Relaxed structures: CuSe2

The outermost plane of Se on both faces of a (10-10) film of CuSe2 was replaced by S or Te. The film has 18 atoms in its cell. They relaxed, at the in-plane lattice that an earlier step gave it.

A (10-10) film of CuSe2, about 10 Å thick, relaxed in PBEsol (our DFT code):
18
Lattice="3.7888 0 0 0 9.7011 0 0 0 21.75" pbc="T T F"
Se 0 1.242 6.559
Se 0 3.608 6.559
Cu 1.894 0.261 7.694
Cu 1.894 4.589 7.694
Se 0 6.057 8.44
Se 0 8.494 8.44
Se 1.894 1.235 9.935
Se 1.894 3.615 9.935
Cu 0 0 10.875
Cu 0 4.851 10.875
Se 1.894 6.086 11.815
Se 1.894 8.466 11.815
Se 0 1.207 13.31
Se 0 3.644 13.31
Cu 1.894 5.112 14.056
Cu 1.894 9.44 14.056
Se 0 6.093 15.191
Se 0 8.459 15.191

A (10-10) film of CuSe2, about 10 Å thick, relaxed in N12 (VASP):
18
Lattice="3.7888 0 0 0 9.7011 0 0 0 21.75" pbc="T T F"
Se 0 1.256 6.497
Se 0 3.594 6.497
Cu 1.894 0.266 7.647
Cu 1.894 4.584 7.647
Se 0 6.08 8.373
Se 0 8.472 8.373
Se 1.894 1.243 9.922
Se 1.894 3.608 9.922
Cu 0 0 10.875
Cu 0 4.851 10.875
Se 1.894 6.094 11.828
Se 1.894 8.458 11.828
Se 0 1.229 13.377
Se 0 3.621 13.377
Cu 1.894 5.117 14.103
Cu 1.894 9.435 14.103
Se 0 6.107 15.253
Se 0 8.445 15.253

A (10-10) film of CuSe2, about 10 Å thick, relaxed in r2SCAN (our DFT code):
18
Lattice="3.7888 0 0 0 9.7011 0 0 0 21.75" pbc="T T F"
Se 0 1.252 6.433
Se 0 3.598 6.433
Cu 1.894 0.266 7.616
Cu 1.894 4.585 7.616
Se 0 6.077 8.371
Se 0 8.475 8.371
Se 1.894 1.246 9.895
Se 1.894 3.605 9.895
Cu 0 0 10.875
Cu 0 4.851 10.875
Se 1.894 6.096 11.855
Se 1.894 8.456 11.855
Se 0 1.226 13.379
Se 0 3.624 13.379
Cu 1.894 5.116 14.134
Cu 1.894 9.435 14.134
Se 0 6.103 15.317
Se 0 8.449 15.317

A (10-10) film of CuSe2, about 10 Å thick, relaxed in LDA (CP2K):
18
Lattice="3.7888 0 0 0 9.7011 0 0 0 21.75" pbc="T T F"
Se 0 1.243 6.605
Se 0 3.608 6.605
Cu 1.894 0.26 7.727
Cu 1.894 4.591 7.727
Se 0 6.056 8.473
Se 0 8.495 8.473
Se 1.894 1.238 9.948
Se 1.894 3.613 9.948
Cu 0 0 10.875
Cu 0 4.851 10.875
Se 1.894 6.088 11.802
Se 1.894 8.463 11.802
Se 0 1.206 13.277
Se 0 3.645 13.277
Cu 1.894 5.11 14.023
Cu 1.894 9.441 14.023
Se 0 6.094 15.145
Se 0 8.458 15.145

A (10-10) film of CuSe2, about 10 Å thick, with S for the outermost Se, relaxed in PBEsol (our DFT code):
18
Lattice="3.7888 0 0 0 9.7011 0 0 0 21.6316" pbc="T T F"
S 0 1.389 6.763
S 0 3.462 6.763
Cu 1.894 0.45 7.632
Cu 1.894 4.4 7.632
Se 0 6.072 8.383
Se 0 8.479 8.383
Se 1.894 1.24 9.909
Se 1.894 3.611 9.909
Cu 0 0 10.816
Cu 0 4.851 10.816
Se 1.894 6.091 11.723
Se 1.894 8.461 11.723
Se 0 1.222 13.248
Se 0 3.629 13.248
Cu 1.894 5.301 13.999
Cu 1.894 9.251 13.999
S 0 6.239 14.869
S 0 8.312 14.869

A (10-10) film of CuSe2, about 10 Å thick, with S for the outermost Se, relaxed in N12 (VASP):
18
Lattice="3.7888 0 0 0 9.7011 0 0 0 21.6316" pbc="T T F"
S 0 1.409 6.678
S 0 3.441 6.678
Cu 1.894 0.534 7.575
Cu 1.894 4.317 7.575
Se 0 6.109 8.383
Se 0 8.442 8.383
Se 1.894 1.248 9.884
Se 1.894 3.602 9.884
Cu 0 0 10.816
Cu 0 4.851 10.816
Se 1.894 6.099 11.748
Se 1.894 8.453 11.748
Se 0 1.259 13.249
Se 0 3.592 13.249
Cu 1.894 5.384 14.057
Cu 1.894 9.167 14.057
S 0 6.26 14.953
S 0 8.292 14.953

A (10-10) film of CuSe2, about 10 Å thick, with S for the outermost Se, relaxed in r2SCAN (our DFT code):
18
Lattice="3.7888 0 0 0 9.7011 0 0 0 21.6316" pbc="T T F"
S 0 1.397 6.645
S 0 3.454 6.645
Cu 1.894 0.447 7.563
Cu 1.894 4.403 7.563
Se 0 6.092 8.319
Se 0 8.46 8.319
Se 1.894 1.25 9.865
Se 1.894 3.601 9.865
Cu 0 0 10.816
Cu 0 4.851 10.816
Se 1.894 6.1 11.766
Se 1.894 8.451 11.766
Se 0 1.241 13.312
Se 0 3.609 13.312
Cu 1.894 5.298 14.069
Cu 1.894 9.254 14.069
S 0 6.247 14.987
S 0 8.304 14.987

A (10-10) film of CuSe2, about 10 Å thick, with S for the outermost Se, relaxed in LDA (CP2K):
18
Lattice="3.7888 0 0 0 9.7011 0 0 0 21.6316" pbc="T T F"
S 0 1.395 6.808
S 0 3.456 6.808
Cu 1.894 0.449 7.663
Cu 1.894 4.401 7.663
Se 0 6.07 8.413
Se 0 8.482 8.413
Se 1.894 1.242 9.921
Se 1.894 3.608 9.921
Cu 0 0 10.816
Cu 0 4.851 10.816
Se 1.894 6.093 11.71
Se 1.894 8.459 11.71
Se 0 1.219 13.219
Se 0 3.631 13.219
Cu 1.894 5.3 13.969
Cu 1.894 9.252 13.969
S 0 6.246 14.824
S 0 8.306 14.824

A (10-10) film of CuSe2, about 10 Å thick, with Te for the outermost Se, relaxed in PBEsol (our DFT code):
18
Lattice="3.7888 0 0 0 9.7011 0 0 0 21.6316" pbc="T T F"
Te 0 1.054 6.138
Te 0 3.797 6.138
Cu 1.894 0.133 7.63
Cu 1.894 4.718 7.63
Se 0 6.06 8.45
Se 0 8.492 8.45
Se 1.894 1.232 9.825
Se 1.894 3.618 9.825
Cu 0 0 10.816
Cu 0 4.851 10.816
Se 1.894 6.083 11.806
Se 1.894 8.469 11.806
Se 0 1.209 13.181
Se 0 3.641 13.181
Cu 1.894 4.983 14.002
Cu 1.894 9.568 14.002
Te 0 5.905 15.493
Te 0 8.647 15.493

A (10-10) film of CuSe2, about 10 Å thick, with Te for the outermost Se, relaxed in N12 (VASP):
18
Lattice="3.7888 0 0 0 9.7011 0 0 0 21.6316" pbc="T T F"
Te 0 1.071 6.083
Te 0 3.78 6.083
Cu 1.894 0.136 7.588
Cu 1.894 4.715 7.588
Se 0 6.08 8.373
Se 0 8.472 8.373
Se 1.894 1.24 9.817
Se 1.894 3.611 9.817
Cu 0 0 10.816
Cu 0 4.851 10.816
Se 1.894 6.09 11.815
Se 1.894 8.461 11.815
Se 0 1.229 13.258
Se 0 3.621 13.258
Cu 1.894 4.987 14.044
Cu 1.894 9.565 14.044
Te 0 5.921 15.548
Te 0 8.63 15.548

A (10-10) film of CuSe2, about 10 Å thick, with Te for the outermost Se, relaxed in r2SCAN (our DFT code):
18
Lattice="3.7888 0 0 0 9.7011 0 0 0 21.6316" pbc="T T F"
Te 0 1.058 6.018
Te 0 3.792 6.018
Cu 1.894 0.14 7.55
Cu 1.894 4.71 7.55
Se 0 6.078 8.39
Se 0 8.474 8.39
Se 1.894 1.243 9.787
Se 1.894 3.607 9.787
Cu 0 0 10.816
Cu 0 4.851 10.816
Se 1.894 6.094 11.845
Se 1.894 8.458 11.845
Se 0 1.228 13.241
Se 0 3.623 13.241
Cu 1.894 4.991 14.082
Cu 1.894 9.561 14.082
Te 0 5.909 15.614
Te 0 8.643 15.614

A (10-10) film of CuSe2, about 10 Å thick, with Te for the outermost Se, relaxed in LDA (CP2K):
18
Lattice="3.7888 0 0 0 9.7011 0 0 0 21.6316" pbc="T T F"
Te 0 1.048 6.173
Te 0 3.803 6.173
Cu 1.894 0.124 7.667
Cu 1.894 4.726 7.667
Se 0 6.061 8.481
Se 0 8.491 8.481
Se 1.894 1.234 9.837
Se 1.894 3.616 9.837
Cu 0 0 10.816
Cu 0 4.851 10.816
Se 1.894 6.085 11.795
Se 1.894 8.467 11.795
Se 0 1.21 13.15
Se 0 3.64 13.15
Cu 1.894 4.975 13.964
Cu 1.894 9.577 13.964
Te 0 5.898 15.459
Te 0 8.653 15.459
